Relaxed structures from a DFT study of B on O's site in YOF (R-3m)

They can include metastable forms and reference structures, such as a clean host or a free molecule. Learned potentials proposed many of the starting structures, and made any amorphous part.

A periodic cell (BF22O21Y22, charge +4, net moment 1 μB), relaxed in DD-RSH-CAM:
66
Lattice="7.5924 -6.5752 0 -7.5924 -2.1917 6.2998 -1.8981 -7.6711 -6.2998" pbc="T T T"
F 0.027 -8.814 -5.582
Y 3.527 -13.118 -4.829
O -1.965 -7.432 -4.559
Y 1.837 -9.856 -4.496
O 3.714 -11.064 -4.027
O 1.895 -14.225 -3.921
O -0.097 -10.954 -3.874
O 1.819 -7.643 -3.846
B -1.973 -6.964 -3.301
O -0.788 -6.705 -2.661
O -3.158 -6.777 -2.62
O -5.706 -9.918 -2.259
O 1.962 -9.94 -2.255
O 5.698 -9.944 -2.33
O -0.016 -13.212 -2.226
O 3.823 -6.65 -2.205
Y 3.873 -10.978 -1.769
Y -0.026 -4.375 -1.772
Y 0.174 -11.103 -1.669
Y -5.779 -7.8 -1.737
Y 5.727 -7.742 -1.73
Y -3.927 -11.061 -1.623
Y 2.062 -7.831 -1.618
Y -1.872 -7.783 -1.034
F 2.182 -12.262 -0.917
F 1.492 -5.788 -0.908
F -1.883 -11.49 -0.806
F 3.834 -8.894 -0.714
F -7.556 -8.825 -0.717
F -3.733 -8.808 -0.655
F -0.024 -2.26 -0.692
F -5.702 -12.109 -0.646
F 0.022 -8.747 -0.631
F -1.905 -5.61 -0.514
F -1.822 -13.928 0.45
F -5.612 -7.731 0.647
F 3.551 -4.494 0.596
F 0.177 -11.052 0.659
F 5.614 -7.747 0.68
F 0.013 -4.379 0.718
F -3.892 -10.97 0.807
F 1.99 -7.731 0.757
F -3.741 -4.392 0.779
F -1.892 -7.748 1.06
Y -7.428 -8.706 1.515
Y -0.004 -2.251 1.598
Y -1.889 -12.076 1.721
Y 3.829 -8.824 1.794
Y -5.635 -5.509 1.801
Y 1.816 -5.516 1.81
Y 0.085 -8.856 1.863
Y -3.807 -8.846 1.902
Y -1.887 -5.455 1.87
O -1.854 -9.951 2.328
O -7.522 -6.642 2.308
O 0.008 -6.616 2.325
O 1.946 -9.926 2.371
O -3.796 -6.624 2.361
O -1.774 -3.261 2.45
O 0.02 -8.831 4.053
O -5.712 -5.545 4.057
O -1.905 -5.507 4.088
Y -0.019 -6.664 4.548
Y -3.814 -6.608 4.556
Y -5.687 -3.372 4.598
F -1.912 -7.7 5.585

A periodic cell (BF22O21Y22, charge +3), relaxed in DD-RSH-CAM:
66
Lattice="7.5924 -6.5752 0 -7.5924 -2.1917 6.2998 -1.8981 -7.6711 -6.2998" pbc="T T T"
F -0.155 -8.674 -5.494
Y 3.635 -13.052 -4.828
Y -1.891 -9.972 -4.583
Y 1.854 -9.796 -4.529
O 0.016 -10.965 -3.991
O 3.706 -10.977 -4.048
O 1.944 -14.175 -3.944
O 1.814 -7.59 -3.884
B -1.971 -6.735 -3.358
O -0.782 -6.683 -2.671
O -3.146 -6.707 -2.624
O -0.027 -13.156 -2.286
O -5.676 -9.879 -2.298
O 1.939 -9.874 -2.259
O 5.677 -9.894 -2.333
O -1.868 -9.748 -2.324
Y 0.027 -10.988 -1.764
Y 3.849 -10.933 -1.764
Y -5.788 -7.743 -1.757
Y 5.754 -7.685 -1.76
Y -0.042 -4.316 -1.769
Y -3.808 -10.968 -1.729
Y 2.071 -7.772 -1.649
Y -1.889 -7.904 -1.18
F 2.176 -12.234 -0.97
F 1.535 -5.709 -0.961
F -1.91 -11.88 -0.733
F -7.541 -8.783 -0.745
F 3.886 -8.788 -0.685
F -0.02 -2.24 -0.713
F -5.744 -12.009 -0.618
F -3.852 -8.699 -0.641
F 0.097 -8.63 -0.616
F -1.891 -5.566 -0.551
F -1.864 -14.068 0.474
F 3.615 -4.48 0.534
F 0.149 -10.982 0.588
F -3.849 -10.895 0.75
F -5.699 -7.629 0.655
F 2.029 -7.646 0.736
F -3.817 -4.365 0.688
F 0.04 -4.353 0.71
F 5.822 -7.604 0.781
F -1.91 -7.745 0.946
Y -7.511 -8.645 1.52
Y -1.907 -12.063 1.695
Y 0.068 -8.792 1.831
Y 3.833 -8.771 1.773
Y -5.664 -5.458 1.763
Y -1.917 -5.464 1.779
Y 1.869 -5.495 1.767
Y -3.82 -8.792 1.851
O -1.846 -9.916 2.305
O 1.94 -9.861 2.338
O -7.561 -6.563 2.297
O -3.816 -6.584 2.308
O -0.001 -6.574 2.283
O -1.868 -3.295 2.317
O -3.754 -8.795 4.05
O 0.029 -8.767 4.033
O -5.709 -5.483 4.02
O -1.935 -5.455 4.03
Y -3.816 -6.556 4.521
Y -0.033 -6.556 4.521
Y -5.678 -3.313 4.568
F -1.912 -7.665 5.549

A periodic cell (BF22O21Y22, charge +2, net moment 1 μB), relaxed in DD-RSH-CAM:
66
Lattice="7.5924 -6.5752 0 -7.5924 -2.1917 6.2998 -1.8981 -7.6711 -6.2998" pbc="T T T"
F -0.131 -8.688 -5.537
Y 3.724 -13.049 -4.786
Y -1.893 -9.923 -4.537
Y 1.845 -9.797 -4.532
O 3.697 -10.941 -4.069
O 0.018 -10.958 -3.986
O 1.973 -14.18 -3.94
O 1.798 -7.595 -3.881
B -1.959 -6.68 -3.312
O -0.709 -6.549 -2.551
O -3.207 -6.59 -2.514
O -0.015 -13.17 -2.306
O -5.679 -9.884 -2.298
O -1.863 -9.862 -2.262
O 1.939 -9.88 -2.257
O 5.676 -9.884 -2.326
Y 0.047 -11.019 -1.752
Y 3.864 -10.964 -1.771
Y -5.762 -7.746 -1.758
Y 5.743 -7.688 -1.76
Y -0.057 -4.349 -1.773
Y -3.813 -10.997 -1.721
Y 2.049 -7.767 -1.667
Y -1.887 -7.936 -1.291
F 2.115 -12.212 -0.899
F 1.614 -5.673 -0.911
F -7.541 -8.781 -0.751
F -1.908 -11.956 -0.699
F 3.872 -8.771 -0.689
F -3.856 -8.718 -0.671
F -0.019 -2.226 -0.716
F -5.74 -12.031 -0.638
F 0.101 -8.644 -0.639
F -1.893 -5.489 -0.525
F -1.877 -14.146 0.447
F 0.135 -10.951 0.59
F 3.643 -4.465 0.557
F -3.866 -10.884 0.72
F -5.695 -7.657 0.671
F 2.022 -7.648 0.736
F 5.801 -7.622 0.747
F -3.825 -4.351 0.694
F 0.058 -4.346 0.715
F -1.916 -7.747 0.868
Y -7.581 -8.641 1.557
Y -1.916 -12.093 1.707
Y 1.886 -5.489 1.745
Y -3.827 -8.786 1.823
Y 0.048 -8.798 1.804
Y 3.835 -8.766 1.769
Y -5.662 -5.459 1.75
Y -1.909 -5.467 1.759
O -1.863 -9.919 2.294
O 1.927 -9.858 2.331
O -3.807 -6.586 2.301
O 0.001 -6.578 2.268
O -7.558 -6.529 2.265
O -1.87 -3.294 2.319
O -3.766 -8.798 4.026
O 0.019 -8.769 4.012
O -5.704 -5.493 4.011
O -1.929 -5.472 4.017
Y -3.821 -6.572 4.526
Y -0.026 -6.571 4.505
Y -5.691 -3.32 4.564
F -1.921 -7.677 5.55

A periodic cell (BF22O21Y22, charge +1, net moment 2 μB), relaxed in DD-RSH-CAM:
66
Lattice="7.5924 -6.5752 0 -7.5924 -2.1917 6.2998 -1.8981 -7.6711 -6.2998" pbc="T T T"
F -0.121 -8.689 -5.502
Y 3.553 -13.004 -4.881
Y 1.832 -9.802 -4.554
Y -1.933 -9.862 -4.495
O 3.722 -10.922 -4.069
O 1.883 -14.153 -3.983
O -0.026 -10.966 -3.997
O 1.898 -7.647 -3.989
B -2.377 -7.456 -3.613
O -3.229 -6.705 -2.729
O -0.019 -13.173 -2.278
O -5.692 -9.861 -2.314
O 1.899 -9.868 -2.305
O 5.703 -9.898 -2.321
O -1.822 -9.919 -2.178
O 0.043 -6.613 -2.214
Y 3.847 -10.933 -1.819
Y 5.708 -7.71 -1.765
Y 0.042 -11.01 -1.746
Y -3.788 -10.946 -1.723
Y -5.765 -7.752 -1.75
Y 1.954 -7.68 -1.726
Y 0.007 -4.4 -1.722
Y -1.682 -7.797 -1.4
F 2.177 -12.22 -0.935
F 3.792 -8.827 -0.759
F -1.92 -12.078 -0.665
F -5.752 -11.979 -0.668
F -7.555 -8.779 -0.705
F -3.788 -8.614 -0.713
F 1.904 -5.493 -0.702
F -0.004 -2.217 -0.668
F 0.108 -8.822 -0.558
F -1.975 -5.541 -0.639
F -1.916 -14.243 0.62
F 0.121 -11.091 0.618
F 5.581 -7.645 0.56
F 3.662 -4.299 0.59
F -3.812 -10.881 0.654
F 1.958 -7.654 0.724
F -5.715 -7.646 0.691
F -3.823 -4.354 0.712
F -0.035 -4.422 0.687
F -1.869 -7.704 0.831
Y -1.882 -12.083 1.705
Y 3.81 -8.752 1.738
Y 1.839 -5.47 1.743
Y -3.795 -8.78 1.756
Y 0.039 -8.777 1.815
Y -7.578 -8.728 1.794
Y -5.683 -5.48 1.757
Y -1.918 -5.453 1.764
O -1.852 -9.918 2.271
O 1.903 -9.859 2.328
O -7.592 -6.594 2.322
O -3.806 -6.576 2.288
O -0.011 -6.574 2.317
O -1.886 -3.266 2.309
O -3.773 -8.78 3.982
O -0.004 -8.769 4.037
O -5.71 -5.482 3.994
O -1.929 -5.438 4.006
Y -3.83 -6.561 4.505
Y -0.017 -6.559 4.56
Y -5.706 -3.296 4.577
F -1.954 -7.618 5.507

A periodic cell (BF22O21Y22, net moment 1 μB), relaxed in DD-RSH-CAM:
66
Lattice="7.5924 -6.5752 0 -7.5924 -2.1917 6.2998 -1.8981 -7.6711 -6.2998" pbc="T T T"
F -0.057 -8.72 -5.564
Y 3.598 -13.049 -4.847
Y 1.829 -9.815 -4.552
Y -1.925 -9.778 -4.463
Y -0.025 -6.582 -4.465
O 3.732 -10.891 -4.08
O -0.021 -10.965 -3.987
O 1.901 -7.657 -3.979
O 1.875 -14.156 -3.94
B -2.289 -7.514 -3.695
O -3.104 -6.638 -2.785
O -0.032 -13.167 -2.261
O -5.714 -9.873 -2.304
O 1.891 -9.887 -2.311
O 5.71 -9.894 -2.323
O 0.083 -6.563 -2.167
O -1.849 -9.964 -2.127
Y 3.862 -10.962 -1.854
Y 5.699 -7.714 -1.765
Y 0.03 -11 -1.747
Y -3.789 -10.95 -1.729
Y -5.796 -7.766 -1.728
Y 1.954 -7.69 -1.727
Y 0.009 -4.397 -1.705
Y -1.683 -7.786 -1.47
F 2.198 -12.24 -0.942
F 3.756 -8.87 -0.798
F -1.939 -12.089 -0.654
F -5.731 -12.003 -0.689
F -7.575 -8.778 -0.709
F -3.809 -8.577 -0.738
F 1.943 -5.491 -0.684
F -0.028 -2.198 -0.658
F 0.114 -8.822 -0.564
F -1.981 -5.509 -0.617
F 5.433 -7.655 0.503
F -1.904 -14.192 0.623
F 0.124 -11.103 0.61
F -3.824 -10.849 0.637
F 3.662 -4.296 0.6
F 1.965 -7.654 0.73
F -5.71 -7.647 0.695
F -3.838 -4.357 0.737
F -0.019 -4.442 0.68
F -1.88 -7.695 0.848
Y -1.878 -12.088 1.702
Y 3.804 -8.755 1.745
Y -3.801 -8.772 1.75
Y 0.025 -8.766 1.808
Y -5.692 -5.49 1.77
Y 1.848 -5.454 1.751
Y -1.913 -5.443 1.757
O -1.856 -9.918 2.264
O 1.881 -9.864 2.33
O -7.593 -6.598 2.331
O -3.812 -6.572 2.301
O -0.003 -6.572 2.321
O -1.891 -3.255 2.304
O -3.771 -8.78 3.979
O -0.014 -8.77 4.032
O -5.711 -5.481 4.009
O -1.924 -5.442 3.997
Y -3.823 -6.562 4.523
Y -0.026 -6.558 4.571
Y -5.718 -3.3 4.585
F -1.944 -7.608 5.507

A periodic cell (BF22O21Y22, charge -1, net moment 2 μB), relaxed in DD-RSH-CAM:
66
Lattice="7.5924 -6.5752 0 -7.5924 -2.1917 6.2998 -1.8981 -7.6711 -6.2998" pbc="T T T"
F 0.167 -8.856 -5.747
Y -1.909 -9.976 -4.565
Y 1.867 -9.838 -4.559
Y 3.656 -13.084 -4.544
B -1.897 -7.701 -4.097
O 0 -11.01 -4.002
O 3.771 -10.902 -3.998
O 1.956 -7.647 -4
O -0.01 -13.158 -2.28
O -5.689 -9.853 -2.303
O -1.901 -9.935 -2.266
O 1.857 -9.85 -2.321
O 5.693 -9.858 -2.292
O -3.886 -6.504 -2.259
O 0.073 -6.499 -2.259
Y -3.787 -10.965 -1.746
Y -0.013 -10.953 -1.746
Y 3.774 -10.938 -1.743
Y -5.694 -7.662 -1.741
Y -1.902 -7.673 -1.744
Y 1.893 -7.662 -1.741
Y 5.697 -7.674 -1.723
Y 0.005 -4.369 -1.743
F -5.606 -12.082 -0.758
F -1.904 -12.042 -0.683
F 1.857 -11.999 -0.658
F -7.561 -8.754 -0.674
F -3.777 -8.766 -0.697
F 3.704 -8.808 -0.734
F -0.012 -8.749 -0.689
F -1.918 -5.488 -0.695
F 1.941 -5.469 -0.669
F 0.011 -2.214 -0.679
F 5.536 -7.79 0.557
F -1.892 -14.143 0.654
F -3.791 -10.937 0.688
F -0.015 -10.926 0.698
F -1.893 -7.673 0.731
F 1.882 -7.676 0.686
F -5.615 -7.623 0.654
F -3.794 -4.388 0.693
F -0.014 -4.449 0.669
F 3.749 -4.333 0.668
Y -1.901 -12.058 1.74
Y -3.758 -8.767 1.748
Y 3.812 -8.763 1.74
Y -1.9 -5.509 1.748
Y 1.873 -5.5 1.748
Y -5.678 -5.449 1.742
Y 0.007 -8.773 1.753
Y -7.455 -8.699 1.751
O -1.887 -9.862 2.304
O 1.905 -9.855 2.294
O -3.795 -6.572 2.31
O 0.005 -6.594 2.312
O 3.741 -6.575 2.294
O -7.559 -6.516 2.297
O -1.924 -3.344 2.304
O -3.777 -8.764 4.007
O 0.009 -8.777 4.018
O -5.678 -5.467 4.008
O -1.869 -5.511 3.994
Y -3.785 -6.572 4.562
Y 0.006 -6.583 4.595
Y -5.675 -3.284 4.574
F -1.915 -7.665 5.629

A periodic cell (BF22O21Y22, charge -2, net moment 1 μB), relaxed in DD-RSH-CAM:
66
Lattice="7.5924 -6.5752 0 -7.5924 -2.1917 6.2998 -1.8981 -7.6711 -6.2998" pbc="T T T"
F 0.187 -8.882 -5.773
Y 1.865 -9.839 -4.551
Y 3.709 -13.085 -4.512
Y -1.905 -9.956 -4.531
B -1.898 -7.659 -4.052
O 0.014 -11.017 -3.998
O 3.775 -10.886 -3.991
O 1.96 -7.655 -4.003
O -0.013 -13.161 -2.277
O -1.904 -9.987 -2.255
O -5.699 -9.866 -2.302
O 1.859 -9.857 -2.315
O 5.693 -9.849 -2.287
O -3.961 -6.486 -2.222
O 0.143 -6.48 -2.219
Y -1.904 -7.655 -1.819
Y -3.782 -10.967 -1.748
Y -0.018 -10.953 -1.74
Y 3.772 -10.941 -1.745
Y -5.705 -7.675 -1.736
Y 1.9 -7.67 -1.745
Y 5.697 -7.675 -1.728
Y 0.003 -4.369 -1.739
F -5.591 -12.095 -0.771
F -1.907 -12.025 -0.692
F -7.569 -8.768 -0.679
F -3.794 -8.779 -0.699
F -0.003 -8.759 -0.686
F 3.702 -8.813 -0.738
F -1.924 -5.475 -0.701
F 0.01 -2.212 -0.688
F 1.823 -11.982 -0.626
F 1.988 -5.461 -0.647
F 5.516 -7.8 0.536
F -1.886 -14.08 0.571
F -3.792 -10.941 0.683
F -0.031 -10.921 0.711
F 1.886 -7.683 0.684
F -5.618 -7.615 0.658
F -0.006 -4.478 0.651
F -3.799 -4.393 0.691
F 3.768 -4.321 0.674
F -1.898 -7.67 0.752
Y -1.904 -12.068 1.745
Y -3.769 -8.768 1.738
Y -0.002 -8.773 1.739
Y 3.815 -8.761 1.745
Y -5.681 -5.454 1.744
Y -1.895 -5.513 1.739
Y 1.889 -5.496 1.745
Y -7.512 -8.698 1.782
O -1.895 -9.861 2.3
O 1.898 -9.859 2.287
O -3.796 -6.569 2.311
O 0.014 -6.596 2.299
O 3.736 -6.587 2.295
O -7.56 -6.498 2.304
O -1.936 -3.353 2.298
O -3.772 -8.763 4.003
O 0.007 -8.778 4.008
O -5.671 -5.47 4.015
O -1.861 -5.519 3.985
Y -3.777 -6.575 4.566
Y 0.009 -6.581 4.586
Y -5.679 -3.289 4.569
F -1.912 -7.668 5.618

A periodic cell (BF22O21Y22, charge -3), relaxed in DD-RSH-CAM:
66
Lattice="7.5924 -6.5752 0 -7.5924 -2.1917 6.2998 -1.8981 -7.6711 -6.2998" pbc="T T T"
F 0.231 -8.899 -5.79
Y 3.788 -13.134 -4.532
Y -1.9 -9.86 -4.545
Y 1.871 -9.849 -4.543
B -1.899 -7.663 -4.071
O 0.024 -11.014 -4.001
O 3.781 -10.885 -3.989
O 1.966 -7.666 -4.002
O -0.011 -13.156 -2.28
O -5.708 -9.873 -2.298
O 1.861 -9.867 -2.311
O 5.691 -9.842 -2.279
O -1.903 -9.992 -2.216
O -3.966 -6.483 -2.181
O 0.147 -6.479 -2.178
Y -3.773 -10.959 -1.762
Y 3.775 -10.95 -1.754
Y -0.025 -10.946 -1.753
Y -1.905 -7.664 -1.816
Y 1.889 -7.676 -1.759
Y -5.696 -7.673 -1.746
Y 5.699 -7.672 -1.726
Y -0.003 -4.381 -1.744
F -5.572 -12.107 -0.786
F -1.906 -12.023 -0.706
F -7.567 -8.763 -0.704
F -3.809 -8.788 -0.679
F 0.008 -8.768 -0.664
F 3.687 -8.819 -0.746
F -1.925 -5.458 -0.675
F 0.009 -2.213 -0.709
F 1.805 -11.979 -0.615
F 2.003 -5.457 -0.645
F 5.473 -7.808 0.522
F -1.883 -14.026 0.554
F 0.004 -4.481 0.648
F -3.785 -10.946 0.68
F -0.043 -10.92 0.718
F 1.884 -7.683 0.684
F -5.617 -7.611 0.66
F -3.81 -4.394 0.693
F 3.776 -4.322 0.667
F -1.897 -7.671 0.796
Y -3.785 -8.77 1.743
Y -0.004 -8.772 1.74
Y -5.693 -5.466 1.745
Y -1.885 -5.497 1.739
Y 1.902 -5.482 1.744
Y -1.906 -12.076 1.755
Y -7.593 -8.751 1.761
Y 3.814 -8.758 1.752
O -1.9 -9.861 2.305
O 1.891 -9.863 2.29
O -3.798 -6.565 2.313
O 0.023 -6.592 2.299
O 3.73 -6.593 2.297
O -7.565 -6.496 2.308
O -1.943 -3.349 2.292
O -3.774 -8.76 4.004
O 0.004 -8.775 3.997
O -5.67 -5.472 4.017
O -1.851 -5.52 3.978
Y -3.773 -6.572 4.566
Y 0.017 -6.58 4.587
Y -5.688 -3.288 4.572
F -1.914 -7.66 5.591

A periodic cell (BF22O21Y22, charge +1), relaxed in DD-RSH-CAM:
66
Lattice="7.5924 -6.5752 0 -7.5924 -2.1917 6.2998 -1.8981 -7.6711 -6.2998" pbc="T T T"
F -0.037 -8.735 -5.556
Y 3.561 -13.055 -4.857
Y -1.879 -9.889 -4.545
Y 1.848 -9.819 -4.545
O -0.026 -10.981 -3.998
O 3.724 -10.944 -4.002
O 1.917 -7.647 -3.984
O 1.874 -14.164 -3.927
B -2.223 -7.532 -3.747
O -3.072 -6.873 -2.891
O -5.715 -9.872 -2.296
O 1.866 -9.853 -2.295
O 5.706 -9.865 -2.304
O -0.04 -13.158 -2.247
O -1.885 -9.902 -2.209
O 0.081 -6.551 -2.181
Y 3.82 -10.842 -1.768
Y 5.709 -7.68 -1.76
Y -0.001 -10.985 -1.749
Y -3.799 -10.947 -1.731
Y -5.827 -7.772 -1.703
Y 1.954 -7.654 -1.721
Y 0.004 -4.383 -1.719
Y -1.646 -7.768 -1.453
F 2.26 -12.267 -0.993
F 3.745 -8.82 -0.78
F -1.94 -12.059 -0.662
F -5.728 -12.006 -0.687
F -7.586 -8.777 -0.675
F -3.802 -8.573 -0.723
F -2.035 -5.534 -0.68
F 1.93 -5.48 -0.672
F 0.099 -8.83 -0.56
F -0.016 -2.193 -0.645
F 5.438 -7.655 0.54
F 0.138 -11.124 0.589
F 3.677 -4.296 0.603
F -1.933 -14.208 0.675
F -3.821 -10.889 0.667
F -5.732 -7.65 0.705
F 1.951 -7.65 0.736
F -0.044 -4.42 0.678
F -3.844 -4.335 0.71
F -1.86 -7.681 0.835
Y -1.889 -12.092 1.723
Y -3.776 -8.767 1.749
Y -7.535 -8.775 1.81
Y 0.03 -8.76 1.817
Y 3.789 -8.758 1.754
Y -5.698 -5.483 1.775
Y 1.849 -5.48 1.759
Y -1.923 -5.449 1.762
O -1.848 -9.909 2.265
O 1.881 -9.865 2.333
O -7.6 -6.606 2.33
O -3.813 -6.564 2.291
O -0.007 -6.561 2.328
O -1.888 -3.247 2.295
O -3.769 -8.765 3.979
O -0.005 -8.759 4.039
O -5.718 -5.479 4.006
O -1.928 -5.436 3.994
Y -3.827 -6.551 4.519
Y -0.035 -6.551 4.578
Y -5.715 -3.302 4.587
F -1.946 -7.609 5.509
